Relaxed structures: MgLa2FeO6

One point defect at a time was put into MgLa2FeO6: O vacancy; Fe vacancy. The perfect cell has 40 atoms. Its lattice was held, and the atoms relaxed.

MgLa2FeO6 (R-3), spin-polarized, relaxed in r2SCAN:
{"group": "R-3", "cell": {"a": 5.553, "c": 13.308}, "sites": [["Fe", "3b", 0, 0, 0.5], ["La", "6c", 0, 0, 0.251], ["Mg", "3a", 0, 0, 0], ["O", "18f", 0.0121, 0.5688, 0.2488]]}

A neutral O vacancy in MgLa2FeO6 (R-3), 40-atom cell, spin-polarized, relaxed in r2SCAN:
39
Lattice="0 6.4117 4.436 -5.5527 -3.2058 4.436 5.5527 -3.2058 4.436" pbc="T T T"
Fe -2.734 -1.585 2.213
O 2.485 0.152 3.121
O -1.081 -2.07 3.195
La 0.061 0.006 3.18
O -1.19 2.178 3.22
Mg -0.007 -3.193 4.451
Mg -2.775 1.592 4.465
Mg 2.685 1.572 4.489
O -1.688 -3.766 5.332
O 4.105 0.448 5.273
O 3.893 -3.638 5.449
La -2.761 -1.666 5.438
La 2.804 -1.583 5.476
O 1.17 0.984 5.526
La -0.034 3.212 5.508
O -2.45 3.259 5.464
O -5.17 -1.568 5.636
O 1.119 5.213 5.587
O 0.067 -1.602 5.845
O -1.554 0.449 5.78
Fe 0.018 0.04 6.657
O -1.132 -5.222 7.707
O 5.127 1.534 7.678
La 0.113 -3.267 7.801
O 2.515 -3.234 7.832
O 1.316 -0.549 7.826
O -0.291 1.451 7.763
La -2.794 1.611 7.811
O -3.929 3.712 7.818
O -3.988 -0.418 7.85
La 2.721 1.639 7.86
O 1.683 3.787 7.933
Mg 5.544 3.195 8.863
O -2.32 -0.052 9.972
O 1.168 -2.178 10.072
La 0.037 0.052 10.124
O 1.165 2.124 10.078
Fe 0.011 -3.197 11.079
Fe -2.74 1.612 11.051

A neutral O vacancy in MgLa2FeO6 (R-3), 40-atom cell, spin-polarized, relaxed in PBEsol (doubtful):
39
Lattice="0 6.309 4.3647 -5.4638 -3.1545 4.3647 5.4638 -3.1545 4.3647" pbc="T T T"
Fe -2.71 -1.564 2.174
O -1.234 -2.073 3.219
La 0.018 0.011 3.242
O 2.49 0.003 3.192
O -1.16 2.113 3.233
Mg -0.001 -3.155 4.368
Mg -2.725 1.566 4.385
Mg 2.652 1.561 4.412
La -2.777 -1.633 5.361
La 2.744 -1.591 5.444
O 4.033 0.518 5.388
O 1.105 1.074 5.436
La -0.009 3.203 5.413
O -1.565 -3.718 5.47
O 3.901 -3.69 5.478
O -5.176 -1.517 5.469
O -2.42 3.232 5.464
O 1.279 5.243 5.484
O 0.204 -1.57 5.641
O -1.556 0.409 5.645
Fe 0.002 0.011 6.569
O -1.26 -5.236 7.595
O 2.454 -3.215 7.618
O -3.93 -0.488 7.558
O 1.409 -0.502 7.64
O 5.162 1.496 7.612
O 1.587 3.735 7.63
O -3.921 3.751 7.601
La 0.056 -3.239 7.662
O -0.351 1.414 7.701
La -2.761 1.604 7.652
La 2.737 1.594 7.676
Mg 5.454 3.143 8.729
O 1.132 -2.116 9.818
O -2.362 0.053 9.78
La 0.048 0.045 9.897
O 1.294 2.106 9.85
Fe 0.016 -3.15 10.881
Fe -2.707 1.589 10.89

A neutral Fe vacancy in MgLa2FeO6 (R-3), 40-atom cell, spin-polarized, relaxed in r2SCAN:
{"group": "R-3", "cell": {"a": 11.105, "c": 13.308}, "sites": [["Fe", "9d", 0, 0.5, 0.5], ["La", "6c", 0, 0, 0.2846], ["La", "18f", 0.0025, 0.5037, 0.2441], ["Mg", "3a", 0, 0, 0], ["Mg", "9e", 0, 0.5, 0], ["O", "18f", 0.0028, 0.7219, 0.7633], ["O", "18f", 0.0194, 0.2287, 0.7456], ["O", "18f", 0.048, 0.1763, 0.4151], ["O", "18f", 0.0709, 0.8901, 0.9161]]}

A neutral Fe vacancy in MgLa2FeO6 (R-3), 40-atom cell, spin-polarized, relaxed in PBEsol:
{"group": "R-3", "cell": {"a": 10.928, "c": 13.094}, "sites": [["Fe", "9d", 0, 0.5, 0.5], ["La", "6c", 0, 0, 0.2811], ["La", "18f", 0.0045, 0.5043, 0.2442], ["Mg", "3a", 0, 0, 0], ["Mg", "9e", 0, 0.5, 0], ["O", "18f", 0.0035, 0.7228, 0.7607], ["O", "18f", 0.0169, 0.2284, 0.7464], ["O", "18f", 0.0498, 0.1735, 0.4164], ["O", "18f", 0.0682, 0.8891, 0.9156]]}
